CaCo2B2O6 (I4cm)

The starting structure is that of SrCu2B2O6 (I4cm), with Cu replaced by Co, and Sr replaced by Ca.

Method
VASP relaxed the atoms and the lattice in PBE+U, with PBE PAW potentials (B, O, Ca_pv, Co), a 520 eV cutoff, Gaussian smearing of 0.05 eV, U = 3.32 eV on Co d and 4×4×4 k-points along the computed cell's own vectors. r2SCAN was run once at that geometry, with no U, from the same starting spins. The spins are collinear and spin–orbit coupling is left out, so no moment has an orbital part. An atom's moment is the part within a sphere round it, so the atoms' moments needn't add up to the cell's. In a test, such moments on V to Ni lay typically 0.2 to 0.4 μB from measured ordered moments. In a test, a search of spin orders like the one below ended with antiparallel spins for three in four known antiferromagnets, and with parallel ones for seven in eight ferromagnets.

Computing times, on virtual CPUs of a shared Intel Xeon server
Method | k-points | Work | Runs | Total CPU time
PBE+U (VASP) | 4×4×4 | 1 cell of 22 atoms, relaxed | 21 | 10 h
r2SCAN (VASP) | 4×4×4 | 1 cell of 22 atoms, fixed geometry | 1 | 67 min
A total includes any relaxation, mostly from another method's geometry, and further runs for band edges, spin states, other properties or references, whose cells and meshes can differ.

The PBE+U formation energy is against the pure elements, each relaxed by the same method but with no U on Co. It includes the fitted corrections of Wang et al. (2021) that the Materials Project uses: −0.687 eV for each O and −1.638 eV for each Co. In a test on known compounds, such values lay typically 0.05 eV per atom from measured enthalpies, and over 0.18 in one case of ten. It doesn't show whether the crystal is stable against other compounds.

Results
Property | Method and value
Net spin moment of the 22-atom cell | PBE+U gives 0.00 μB, r2SCAN gives 0.13 μB
Formation energy | PBE+U gives −2.371 eV/atom
Volume | PBE+U gives 11.13 Å³ per atom

In PBE+U the state given has antiparallel spins that cancel, and a gap at the computed k-points. Its spins started with sizes of 4 μB on Co. The crystal was first relaxed from a start with parallel spins, and two other patterns of signs were then tried at that geometry. The lower lay 13 meV per atom of Co below the first state, so it was relaxed in its turn and is the one given. The first had parallel spins, with a net moment of 12.00 μB for this cell. An order that wasn't tried may lie lower. The relaxation kept the symmetry of the atoms and their starting spins. Any distortions of under 0.02 Å were then averaged out.

Structure
The crystal is tetragonal (I4cm). Its 22-atom cell in JSON:
{"lattice_angstrom": [[-4.4836, 4.4836, 3.0443], [4.4836, -4.4836, 3.0443], [4.4836, 4.4836, -3.0443]], "species": ["B", "B", "B", "B", "O", "O", "O", "O", "O", "O", "O", "O", "O", "O", "O", "O", "Ca", "Ca", "Co", "Co", "Co", "Co"], "fractional": [[0.4734, 0.9734, 0.9135], [0.0599, 0.5599, 0.0865], [0.5599, 0.4734, 0.5], [0.9734, 0.0599, 0.5], [0.9422, 0.2399, 0.5], [0.7399, 0.4422, 0.5], [0.2399, 0.7399, 0.2976], [0.4422, 0.9422, 0.7024], [0.3993, 0.0851, 0.0214], [0.0637, 0.3778, 0.9786], [0.5637, 0.5851, 0.6859], [0.8993, 0.8778, 0.3141], [0.0851, 0.0637, 0.6859], [0.3778, 0.3993, 0.3141], [0.5851, 0.8993, 0.0214], [0.8778, 0.5637, 0.9786], [0.9845, 0.9845, 0.0], [0.4845, 0.4845, 0.0], [0.5879, 0.0879, 0.2835], [0.8043, 0.3043, 0.7165], [0.3043, 0.5879, 0.5], [0.0879, 0.8043, 0.5]]}

Spin moments in μB, in the same order of atoms:
PBE+U: 0.00 0.00 0.00 0.00 0.04 0.04 −0.04 −0.04 0.05 0.05 −0.05 −0.05 −0.05 −0.05 0.05 0.05 0.00 0.00 2.68 2.68 −2.68 −2.68
r2SCAN: 0.00 0.00 0.00 0.00 0.06 0.06 −0.05 −0.05 0.06 0.06 −0.06 −0.06 −0.06 −0.06 0.06 0.06 0.00 0.00 2.61 2.61 −2.58 −2.58